Relaxed structures: HfSSe

Hydrostatic pressure was applied to HfSSe. The atoms and the lattice relaxed at each pressure.

HfSSe (C2/m), relaxed in r2SCAN+D3(BJ) (VASP):
{"group": "C2/m", "cell": {"a": 24.977, "b": 3.683, "c": 6.368, "beta": 103.68}, "sites": [["Hf", "2a", 0, 0, 0], ["Hf", "2d", 0, 0.5, 0.5], ["Hf", "4i", 0.2498, 0, 0.2545], ["S", "4i", 0.0574, 0.5, 0.886], ["S", "4i", 0.1921, 0.5, 0.3609], ["Se", "4i", 0.0657, 0, 0.395], ["Se", "4i", 0.1848, 0, 0.8579]]}

HfSSe (C2/m), relaxed in rev-vdW-DF2 (VASP):
{"group": "C2/m", "cell": {"a": 24.842, "b": 3.676, "c": 6.352, "beta": 103.75}, "sites": [["Hf", "2a", 0, 0, 0], ["Hf", "2d", 0, 0.5, 0.5], ["Hf", "4i", 0.2497, 0, 0.2543], ["S", "4i", 0.0587, 0.5, 0.8874], ["S", "4i", 0.1909, 0.5, 0.3596], ["Se", "4i", 0.0671, 0, 0.3964], ["Se", "4i", 0.1833, 0, 0.8563]]}

HfSSe (C2/m), at 1.5 GPa, relaxed in r2SCAN+D3(BJ) (VASP):
{"group": "C2/m", "cell": {"a": 24.317, "b": 3.659, "c": 6.325, "beta": 104.07}, "sites": [["Hf", "2a", 0, 0, 0], ["Hf", "2d", 0, 0.5, 0.5], ["Hf", "4i", 0.2498, 0, 0.2545], ["S", "4i", 0.0594, 0.5, 0.8885], ["S", "4i", 0.1901, 0.5, 0.3585], ["Se", "4i", 0.0676, 0, 0.3971], ["Se", "4i", 0.1829, 0, 0.8557]]}

HfSSe (C2/m), at 1.5 GPa, relaxed in rev-vdW-DF2 (VASP):
{"group": "C2/m", "cell": {"a": 24.227, "b": 3.65, "c": 6.305, "beta": 104.1}, "sites": [["Hf", "2a", 0, 0, 0], ["Hf", "2d", 0, 0.5, 0.5], ["Hf", "4i", 0.2497, 0, 0.2543], ["S", "4i", 0.0606, 0.5, 0.8899], ["S", "4i", 0.1889, 0.5, 0.3574], ["Se", "4i", 0.069, 0, 0.3984], ["Se", "4i", 0.1815, 0, 0.8542]]}

HfSSe (C2/m), at 3 GPa, relaxed in r2SCAN+D3(BJ) (VASP):
{"group": "C2/m", "cell": {"a": 23.894, "b": 3.637, "c": 6.286, "beta": 104.32}, "sites": [["Hf", "2a", 0, 0, 0], ["Hf", "2d", 0, 0.5, 0.5], ["Hf", "4i", 0.2498, 0, 0.2545], ["S", "4i", 0.0607, 0.5, 0.8903], ["S", "4i", 0.1887, 0.5, 0.3569], ["Se", "4i", 0.0689, 0, 0.3985], ["Se", "4i", 0.1817, 0, 0.8543]]}

HfSSe (C2/m), at 3 GPa, relaxed in rev-vdW-DF2 (VASP):
{"group": "C2/m", "cell": {"a": 23.83, "b": 3.626, "c": 6.263, "beta": 104.31}, "sites": [["Hf", "2a", 0, 0, 0], ["Hf", "2d", 0, 0.5, 0.5], ["Hf", "4i", 0.2497, 0, 0.2543], ["S", "4i", 0.062, 0.5, 0.8916], ["S", "4i", 0.1875, 0.5, 0.3558], ["Se", "4i", 0.0703, 0, 0.3997], ["Se", "4i", 0.1802, 0, 0.8528]]}

HfSSe (C2/m), at 6 GPa, relaxed in r2SCAN+D3(BJ) (VASP):
{"group": "C2/m", "cell": {"a": 23.332, "b": 3.598, "c": 6.216, "beta": 104.6}, "sites": [["Hf", "2a", 0, 0, 0], ["Hf", "2d", 0, 0.5, 0.5], ["Hf", "4i", 0.2498, 0, 0.2545], ["S", "4i", 0.0627, 0.5, 0.8928], ["S", "4i", 0.1868, 0.5, 0.3545], ["Se", "4i", 0.0707, 0, 0.4003], ["Se", "4i", 0.1799, 0, 0.8522]]}

HfSSe (C2/m), at 6 GPa, relaxed in rev-vdW-DF2 (VASP):
{"group": "C2/m", "cell": {"a": 23.303, "b": 3.583, "c": 6.187, "beta": 104.54}, "sites": [["Hf", "2a", 0, 0, 0], ["Hf", "2d", 0, 0.5, 0.5], ["Hf", "4i", 0.2497, 0, 0.2543], ["S", "4i", 0.064, 0.5, 0.8942], ["S", "4i", 0.1855, 0.5, 0.3534], ["Se", "4i", 0.0721, 0, 0.4016], ["Se", "4i", 0.1785, 0, 0.8509]]}
